Relaxed structures: B2PSb

In B2PSb, every P atom was replaced by N or As. Each began in the structure of B2PSb, and the atoms and the lattice relaxed within its symmetry.

B2NSb (R3m), unstable to distortion according to a learned potential, relaxed in r2SCAN (VASP):
{"group": "R3m", "cell": {"a": 3.252, "c": 16.0}, "sites": [["B", "3a", 0, 0, 0.0171], ["B", "3a", 0, 0, 0.4765], ["N", "3a", 0, 0, 0.3809], ["Sb", "3a", 0, 0, 0.8754]]}

B2AsSb (R3m), held on the lattice of B2PSb, relaxed in r2SCAN (VASP):
{"group": "R3m", "cell": {"a": 3.469, "c": 17.078}, "sites": [["As", "3a", 0, 0, 0.6239], ["B", "3a", 0, 0, 0.5061], ["B", "3a", 0, 0, 0.9947], ["Sb", "3a", 0, 0, 0.1253]]}

B2AsSb (R3m), held on the lattice of B2PSb, relaxed in PBEsol (VASP):
{"group": "R3m", "cell": {"a": 3.455, "c": 17.024}, "sites": [["As", "3a", 0, 0, 0.3759], ["B", "3a", 0, 0, 0.0054], ["B", "3a", 0, 0, 0.4938], ["Sb", "3a", 0, 0, 0.8749]]}
